Relaxed structures: HfZr5N5

In HfZr5N5, every Hf atom was replaced by Ti, Nb, Mo or Ru. Each began in the structure of HfZr5N5, and the atoms and the lattice relaxed within its symmetry.

HfZr5N5 (C2/m), relaxed in PBEsol (VASP):
{"group": "C2/m", "cell": {"a": 10.181, "b": 4.552, "c": 6.414, "beta": 108.65}, "sites": [["Hf", "2a", 0, 0, 0], ["N", "2b", 0, 0.5, 0], ["N", "4i", 0.1625, 0, 0.3273], ["N", "4i", 0.1637, 0, 0.837], ["Zr", "2c", 0, 0, 0.5], ["Zr", "4i", 0.1707, 0.5, 0.8394], ["Zr", "4i", 0.1751, 0.5, 0.3319]]}

TiZr5N5 (C2/m), relaxed in PBEsol (VASP):
{"group": "C2/m", "cell": {"a": 10.042, "b": 4.528, "c": 6.362, "beta": 108.84}, "sites": [["N", "2b", 0, 0.5, 0], ["N", "4i", 0.1617, 0, 0.3246], ["N", "4i", 0.1635, 0, 0.8392], ["Ti", "2a", 0, 0, 0], ["Zr", "2c", 0, 0, 0.5], ["Zr", "4i", 0.1699, 0.5, 0.8405], ["Zr", "4i", 0.1726, 0.5, 0.329]]}

NbZr5N5 (C2/m), relaxed in PBEsol (VASP):
{"group": "C2/m", "cell": {"a": 10.097, "b": 4.543, "c": 6.382, "beta": 108.85}, "sites": [["N", "2b", 0, 0.5, 0], ["N", "4i", 0.165, 0, 0.3311], ["N", "4i", 0.1656, 0, 0.8366], ["Nb", "2a", 0, 0, 0], ["Zr", "2c", 0, 0, 0.5], ["Zr", "4i", 0.1696, 0.5, 0.8399], ["Zr", "4i", 0.1718, 0.5, 0.3286]]}

MoZr5N5 (C2/m), relaxed in PBEsol (VASP):
{"group": "C2/m", "cell": {"a": 10.023, "b": 4.538, "c": 6.378, "beta": 108.87}, "sites": [["Mo", "2a", 0, 0, 0], ["N", "2b", 0, 0.5, 0], ["N", "4i", 0.167, 0, 0.3353], ["N", "4i", 0.1674, 0, 0.835], ["Zr", "2c", 0, 0, 0.5], ["Zr", "4i", 0.1677, 0.5, 0.3252], ["Zr", "4i", 0.1712, 0.5, 0.8407]]}

RuZr5N5 (C2/m), relaxed in PBEsol (VASP):
{"group": "C2/m", "cell": {"a": 9.97, "b": 4.589, "c": 6.361, "beta": 109.05}, "sites": [["N", "2b", 0, 0.5, 0], ["N", "4i", 0.1674, 0, 0.3335], ["N", "4i", 0.1683, 0, 0.8344], ["Ru", "2a", 0, 0, 0], ["Zr", "2c", 0, 0, 0.5], ["Zr", "4i", 0.1652, 0.5, 0.3249], ["Zr", "4i", 0.1705, 0.5, 0.8413]]}

MoZr5N5 (C2/m), held on the lattice of HfZr5N5, relaxed in r2SCAN (VASP):
{"group": "C2/m", "cell": {"a": 10.254, "b": 4.585, "c": 6.454, "beta": 108.62}, "sites": [["Mo", "2a", 0, 0, 0], ["N", "2b", 0, 0.5, 0], ["N", "4i", 0.1695, 0, 0.3382], ["N", "4i", 0.1698, 0, 0.8339], ["Zr", "2c", 0, 0, 0.5], ["Zr", "4i", 0.1651, 0.5, 0.3231], ["Zr", "4i", 0.1721, 0.5, 0.8412]]}

MoZr5N5 (C2/m), held on the lattice of HfZr5N5, relaxed in PBEsol (VASP):
{"group": "C2/m", "cell": {"a": 10.181, "b": 4.552, "c": 6.414, "beta": 108.65}, "sites": [["Mo", "2a", 0, 0, 0], ["N", "2b", 0, 0.5, 0], ["N", "4i", 0.1673, 0, 0.8346], ["N", "4i", 0.1673, 0, 0.3356], ["Zr", "2c", 0, 0, 0.5], ["Zr", "4i", 0.1677, 0.5, 0.3236], ["Zr", "4i", 0.1719, 0.5, 0.8415]]}
